Orthorhombic Ba2CdSb2 from first principles

The starting structure is a calculated one from the Open Quantum Materials Database.

Method
r2SCAN: meta-GGA DFT (our DFT code), gave the structure
PBEsol: plane-wave DFT (our DFT code), relaxed for itself
PET-OMat-S: machine-learned potential, relaxed for itself

Computing times, on virtual CPUs of a shared AMD EPYC server
Method | k-points | One run
r2SCAN (our DFT code) | 5×5×5 | 2.1 min on 1 CPU
r2SCAN (VASP) | 5×5×5 | not given
PBEsol (our DFT code) | 5×5×5 | 78 s on 1 CPU
r2SCAN+D3(BJ) (VASP) | 5×5×5 | not given
HSE06 (VASP) | 2×2×2 | not given
PET-OMat-S | n/a | under 1 s on 1 CPU
One run is the wall time to compute the 10-atom cell from scratch, at fixed geometry with those k-points, plus any analysis of its bands, orbitals and charges, which differs between methods. Semilocal runs correct the energies, forces and stresses of HSE06 (VASP) for a coarse k-mesh, and a single run's time leaves them out.

Structure
The crystal is orthorhombic (Ibam). Its primitive cell in POSCAR format:
Ba2CdSb2
1.0
-3.7008 7.2233 3.5873
3.7008 -7.2233 3.5873
3.7008 7.2233 -3.5873
Cd Sb Ba
2 4 4
Direct
0.75 0.75 0
0.25 0.25 0
0.6153 0.7173 0.3326
0.3847 0.2827 0.6674
0.8847 0.2173 0.102
0.1153 0.7827 0.898
0.8621 0.6997 0.5618
0.1379 0.3003 0.4382
0.6379 0.1997 0.8376
0.3621 0.8003 0.1624

Properties
Property | Method and value
Formation energy (eV/atom) | r2SCAN gives −1.077, PBEsol gives −0.881, PET-OMat-S gives −0.848
Bulk modulus (GPa) | PBEsol gives 35, PET-OMat-S gives 30
Shear modulus (GPa) | PBEsol gives 16, PET-OMat-S gives 14

Stability
At 0 K, PBEsol finds no imaginary vibration at the zone centre.